Relaxed structures: CrRhPtPd

In CrRhPtPd, one Cr atom in 8 was replaced by Ti, V or Mn. All runs used one cell of 32 atoms, in which the atoms and the lattice relaxed.

CrRhPtPd (P4mm), spin-polarized, relaxed in PBEsol:
{"group": "P4mm", "cell": {"a": 2.681, "c": 7.606}, "sites": [["Cr", "1b", 0.5, 0.5, 0.0015], ["Pd", "1b", 0.5, 0.5, 0.5142], ["Pt", "1a", 0, 0, 0.241], ["Rh", "1a", 0, 0, 0.7799]]}

Ti substituting for Cr in CrRhPtPd (P4mm), 1 in 8, spin-polarized, relaxed in PBEsol:
32
Lattice="-5.3832 5.3832 0.0001 5.3832 5.3832 -0.0001 2.6918 0 -7.6182" pbc="T T T"
Ti 0.001 8.075 -7.611
Rh 1.343 1.348 -5.925
Rh -1.344 4.035 -5.925
Rh 1.343 4.035 -5.925
Rh 4.024 4.049 -5.935
Rh -1.359 6.718 -5.935
Rh 1.358 6.717 -5.934
Rh 4.039 6.732 -5.925
Rh 1.358 9.432 -5.934
Pd 0.002 2.692 -3.908
Pd 2.694 2.692 -3.91
Pd -2.691 5.386 -3.905
Pd 0 5.386 -3.928
Pd 2.692 5.381 -3.905
Pd 5.383 5.38 -3.929
Pd -0.002 8.075 -3.931
Pd 2.689 8.075 -3.923
Pt 1.346 6.73 -1.851
Pt 1.346 9.42 -1.851
Pt 1.342 1.342 -1.837
Pt -1.345 4.038 -1.849
Pt 1.342 4.041 -1.837
Pt 4.043 4.04 -1.839
Pt -1.34 6.726 -1.838
Pt 4.039 6.729 -1.849
Cr -0.094 2.692 -0.012
Cr -2.691 5.29 -0.016
Cr -0.001 5.384 -0.019
Cr 5.383 5.382 -0.019
Cr 2.692 5.476 -0.016
Cr 0.094 8.075 -0.02
Cr 2.692 8.075 -0.02

Ti substituting for Cr in CrRhPtPd (P4mm), 1 in 8, spin-polarized, relaxed in r2SCAN (doubtful):
32
Lattice="-5.448 5.4482 0 5.448 5.4482 0 2.724 0 -7.7164" pbc="T T T"
Ti 0 8.172 -7.694
Rh 1.361 1.366 -5.965
Rh -1.361 4.082 -5.964
Rh 1.361 4.082 -5.965
Rh 4.081 4.088 -5.99
Rh -1.367 6.808 -5.99
Rh 1.366 6.807 -5.991
Rh 4.087 6.814 -5.964
Rh 1.366 9.538 -5.991
Pd 0.005 2.724 -3.961
Pd 2.729 2.724 -3.965
Pd 2.724 5.443 -3.958
Pd 5.448 5.443 -3.982
Pd -2.724 5.453 -3.958
Pd 0 5.454 -3.982
Pd -0.005 8.172 -3.98
Pd 2.719 8.172 -3.981
Pt 1.364 1.362 -1.868
Pt -1.361 4.088 -1.895
Pt 1.364 4.086 -1.868
Pt 4.086 4.084 -1.866
Pt -1.362 6.812 -1.866
Pt 1.36 6.811 -1.895
Pt 4.087 6.809 -1.895
Pt 1.36 9.534 -1.895
Cr -0.068 2.724 -0.034
Cr -2.727 5.38 -0.034
Cr 0.003 5.447 -0.03
Cr 5.451 5.449 -0.03
Cr 2.721 5.516 -0.034
Cr 0.067 8.172 -0.037
Cr 2.726 8.172 -0.038

V substituting for Cr in CrRhPtPd (P4mm), 1 in 8, spin-polarized, relaxed in PBEsol:
32
Lattice="-5.3709 5.371 0 5.3709 5.371 0 2.6855 0 -7.6039" pbc="T T T"
V 0.001 8.056 -7.572
Rh 1.342 1.343 -5.922
Rh -1.342 4.028 -5.921
Rh 1.342 4.028 -5.922
Rh 4.025 4.031 -5.94
Rh -1.345 6.711 -5.94
Rh 1.345 6.711 -5.938
Rh 4.029 6.714 -5.921
Rh 1.345 9.402 -5.938
Pd 0.003 2.685 -3.903
Pd 2.688 2.685 -3.907
Pd -2.685 5.374 -3.904
Pd 0 5.374 -3.913
Pd 2.685 5.368 -3.904
Pd 5.371 5.368 -3.913
Pd -0.003 8.056 -3.915
Pd 2.683 8.056 -3.916
Pt 1.345 1.344 -1.824
Pt -1.342 4.029 -1.841
Pt 1.345 4.027 -1.824
Pt 4.027 4.026 -1.824
Pt -1.344 6.716 -1.824
Pt 1.342 6.714 -1.841
Pt 4.029 6.713 -1.841
Pt 1.342 9.399 -1.841
Cr -0.054 2.685 -0.015
Cr -2.685 5.318 -0.018
Cr -0.001 5.371 -0.017
Cr 2.686 5.424 -0.018
Cr 5.37 5.371 -0.017
Cr 0.055 8.056 -0.02
Cr 2.686 8.056 -0.015

V substituting for Cr in CrRhPtPd (P4mm), 1 in 8, spin-polarized, relaxed in r2SCAN (doubtful):
32
Lattice="-5.4398 5.4398 -0.0004 5.4398 5.4398 0.0004 2.7194 0 -7.698" pbc="T T T"
V -0.001 8.16 -7.602
Rh 1.359 1.362 -5.955
Rh -1.359 4.08 -5.952
Rh 1.359 4.078 -5.955
Rh 4.082 4.076 -6
Rh -1.358 6.804 -6
Rh 1.355 6.802 -5.998
Rh 4.081 6.8 -5.952
Rh 1.355 9.517 -5.998
Pd 0.007 2.72 -3.952
Pd 2.726 2.72 -3.959
Pd -2.72 5.448 -3.956
Pd 0 5.446 -3.963
Pd 2.72 5.432 -3.956
Pd 5.439 5.434 -3.963
Pd -0.008 8.16 -3.964
Pd 2.713 8.16 -3.974
Pt -1.358 4.083 -1.892
Pt 1.356 6.798 -1.89
Pt 4.082 6.796 -1.892
Pt 1.356 9.521 -1.89
Pt 1.37 1.368 -1.847
Pt 1.37 4.071 -1.847
Pt 4.071 4.069 -1.844
Pt -1.369 6.81 -1.845
Cr -0.048 2.72 -0.041
Cr -2.719 5.39 -0.041
Cr -0.001 5.441 -0.033
Cr 5.438 5.439 -0.033
Cr 2.721 5.49 -0.041
Cr 0.051 8.16 -0.041
Cr 2.718 8.16 -0.043

Mn substituting for Cr in CrRhPtPd (P4mm), 1 in 8, spin-polarized, relaxed in PBEsol:
32
Lattice="-5.3648 5.3648 0.0001 5.3648 5.3648 -0.0001 2.6826 0 -7.608" pbc="T T T"
Rh 1.34 1.341 -5.932
Rh -1.34 4.023 -5.933
Rh 1.34 4.023 -5.932
Rh 4.023 4.025 -5.925
Rh -1.342 6.704 -5.925
Rh 1.343 6.705 -5.925
Rh 4.025 6.707 -5.933
Rh 1.343 9.389 -5.925
Pd -0.001 2.682 -3.912
Pd 2.681 2.682 -3.91
Pd -2.682 5.364 -3.918
Pd 0 5.363 -3.907
Pd 2.683 5.366 -3.918
Pd 5.365 5.366 -3.908
Pd 0.001 8.047 -3.912
Pd 2.684 8.047 -3.911
Pt 1.34 1.341 -1.837
Pt -1.342 4.023 -1.832
Pt 1.34 4.024 -1.837
Pt 4.024 4.024 -1.837
Pt -1.34 6.705 -1.837
Pt 1.342 6.707 -1.832
Pt 4.022 6.707 -1.832
Pt 1.342 9.388 -1.832
Cr -0.001 2.682 -0.011
Mn 2.683 2.682 -0.027
Cr -2.681 5.364 -0.011
Cr -0.001 5.364 -0.017
Cr 2.683 5.366 -0.011
Cr 5.364 5.365 -0.017
Cr 0 8.047 -0.01
Cr 2.684 8.047 -0.009

Mn substituting for Cr in CrRhPtPd (P4mm), 1 in 8, spin-polarized, relaxed in r2SCAN:
32
Lattice="-5.4332 5.4328 -0.0003 5.4332 5.4328 0.0003 2.7161 0 -7.7195" pbc="T T T"
Rh 1.354 1.361 -5.981
Rh -1.356 4.071 -5.983
Rh 1.354 4.072 -5.981
Rh 4.069 4.08 -5.971
Rh -1.364 6.785 -5.971
Rh 1.364 6.786 -5.973
Rh 4.078 6.795 -5.983
Rh 1.364 9.512 -5.973
Pd -0.002 2.716 -3.972
Pd 2.714 2.716 -3.968
Pd -2.717 5.432 -3.981
Pd 0 5.431 -3.968
Pd 2.716 5.434 -3.98
Pd 5.433 5.435 -3.968
Pd 0 8.149 -3.975
Pd 2.718 8.149 -3.97
Pt 1.357 1.358 -1.881
Pt -1.359 4.073 -1.878
Pt 1.357 4.075 -1.881
Pt 4.076 4.076 -1.883
Pt -1.357 6.79 -1.883
Pt 1.36 6.792 -1.881
Pt 4.074 6.792 -1.878
Pt 1.36 9.507 -1.881
Cr -0.006 2.716 -0.03
Mn 2.717 2.716 -0.034
Cr -2.717 5.427 -0.032
Cr 0 5.433 -0.031
Cr 2.716 5.438 -0.031
Cr 5.433 5.433 -0.03
Cr 0.005 8.149 -0.031
Cr 2.717 8.149 -0.027
